Relaxed structures: PtSn2

In PtSn2, one Pt atom in 8 was replaced by Ni or Au. All runs used one cell of 24 atoms, in which the atoms and the lattice relaxed.

PtSn2 (Fm-3m), relaxed in LDA (VASP):
{"group": "Fm-3m", "cell": {"a": 6.421}, "sites": [["Pt", "4a", 0, 0, 0], ["Sn", "8c", 0.25, 0.25, 0.25]]}

PtSn2 (Fm-3m), relaxed in r2SCAN+rVV10 (our DFT code):
{"group": "Fm-3m", "cell": {"a": 6.456}, "sites": [["Pt", "4a", 0, 0, 0], ["Sn", "8c", 0.25, 0.25, 0.25]]}

Ni substituting for Pt in PtSn2 (Fm-3m), 1 in 8, relaxed in r2SCAN (our DFT code):
{"group": "Fm-3m", "cell": {"a": 12.911}, "sites": [["Ni", "4a", 0, 0, 0], ["Pt", "4b", 0, 0, 0.5], ["Pt", "24d", 0, 0.25, 0.25], ["Sn", "32f", 0.1221, 0.1221, 0.1221], ["Sn", "32f", 0.1256, 0.1256, 0.3744]]}

Ni substituting for Pt in PtSn2 (Fm-3m), 1 in 8, relaxed in PBEsol (our DFT code):
{"group": "Fm-3m", "cell": {"a": 12.856}, "sites": [["Ni", "4a", 0, 0, 0], ["Pt", "4b", 0, 0, 0.5], ["Pt", "24d", 0, 0.25, 0.25], ["Sn", "32f", 0.1221, 0.1221, 0.1221], ["Sn", "32f", 0.1256, 0.1256, 0.3744]]}

Ni substituting for Pt in PtSn2 (Fm-3m), 1 in 8, relaxed in BEEF-vdW (VASP):
{"group": "Fm-3m", "cell": {"a": 13.143}, "sites": [["Ni", "4a", 0, 0, 0], ["Pt", "4b", 0, 0, 0.5], ["Pt", "24d", 0, 0.25, 0.25], ["Sn", "32f", 0.1222, 0.1222, 0.1222], ["Sn", "32f", 0.1256, 0.1256, 0.3744]]}

Ni substituting for Pt in PtSn2 (Fm-3m), 1 in 8, relaxed in LDA (VASP):
{"group": "Fm-3m", "cell": {"a": 12.782}, "sites": [["Ni", "4a", 0, 0, 0], ["Pt", "4b", 0, 0, 0.5], ["Pt", "24d", 0, 0.25, 0.25], ["Sn", "32f", 0.1219, 0.1219, 0.1219], ["Sn", "32f", 0.1256, 0.1256, 0.3744]]}

Ni substituting for Pt in PtSn2 (Fm-3m), 1 in 8, relaxed in r2SCAN+rVV10 (our DFT code):
{"group": "Fm-3m", "cell": {"a": 12.855}, "sites": [["Ni", "4a", 0, 0, 0], ["Pt", "4b", 0, 0, 0.5], ["Pt", "24d", 0, 0.25, 0.25], ["Sn", "32f", 0.1221, 0.1221, 0.1221], ["Sn", "32f", 0.1256, 0.1256, 0.3744]]}

Ni substituting for Pt in PtSn2 (Fm-3m), 1 in 8, relaxed in HSE06 (our DFT code):
{"group": "Fm-3m", "cell": {"a": 12.884}, "sites": [["Ni", "4a", 0, 0, 0], ["Pt", "4b", 0, 0, 0.5], ["Pt", "24d", 0, 0.25, 0.25], ["Sn", "32f", 0.1222, 0.1222, 0.1222], ["Sn", "32f", 0.1256, 0.1256, 0.3744]]}

Au substituting for Pt in PtSn2 (Fm-3m), 1 in 8, relaxed in r2SCAN (our DFT code):
{"group": "Fm-3m", "cell": {"a": 13.028}, "sites": [["Au", "4a", 0, 0, 0], ["Pt", "4b", 0, 0, 0.5], ["Pt", "24d", 0, 0.25, 0.25], ["Sn", "32f", 0.1246, 0.1246, 0.3754], ["Sn", "32f", 0.1273, 0.1273, 0.1273]]}

Au substituting for Pt in PtSn2 (Fm-3m), 1 in 8, relaxed in PBEsol (our DFT code):
{"group": "Fm-3m", "cell": {"a": 12.973}, "sites": [["Au", "4a", 0, 0, 0], ["Pt", "4b", 0, 0, 0.5], ["Pt", "24d", 0, 0.25, 0.25], ["Sn", "32f", 0.1246, 0.1246, 0.3754], ["Sn", "32f", 0.1272, 0.1272, 0.1272]]}

Au substituting for Pt in PtSn2 (Fm-3m), 1 in 8, relaxed in BEEF-vdW (VASP):
{"group": "Fm-3m", "cell": {"a": 13.273}, "sites": [["Au", "4a", 0, 0, 0], ["Pt", "4b", 0, 0, 0.5], ["Pt", "24d", 0, 0.25, 0.25], ["Sn", "32f", 0.1246, 0.1246, 0.3754], ["Sn", "32f", 0.1275, 0.1275, 0.1275]]}

Au substituting for Pt in PtSn2 (Fm-3m), 1 in 8, relaxed in LDA (VASP):
{"group": "Fm-3m", "cell": {"a": 12.896}, "sites": [["Au", "4a", 0, 0, 0], ["Pt", "4b", 0, 0, 0.5], ["Pt", "24d", 0, 0.25, 0.25], ["Sn", "32f", 0.1246, 0.1246, 0.3754], ["Sn", "32f", 0.1271, 0.1271, 0.1271]]}

Au substituting for Pt in PtSn2 (Fm-3m), 1 in 8, relaxed in r2SCAN+rVV10 (our DFT code):
{"group": "Fm-3m", "cell": {"a": 12.97}, "sites": [["Au", "4a", 0, 0, 0], ["Pt", "4b", 0, 0, 0.5], ["Pt", "24d", 0, 0.25, 0.25], ["Sn", "32f", 0.1246, 0.1246, 0.3754], ["Sn", "32f", 0.1272, 0.1272, 0.1272]]}

Au substituting for Pt in PtSn2 (Fm-3m), 1 in 8, relaxed in HSE06 (our DFT code):
{"group": "Fm-3m", "cell": {"a": 13.005}, "sites": [["Au", "4a", 0, 0, 0], ["Pt", "4b", 0, 0, 0.5], ["Pt", "24d", 0, 0.25, 0.25], ["Sn", "32f", 0.1245, 0.1245, 0.3755], ["Sn", "32f", 0.1273, 0.1273, 0.1273]]}
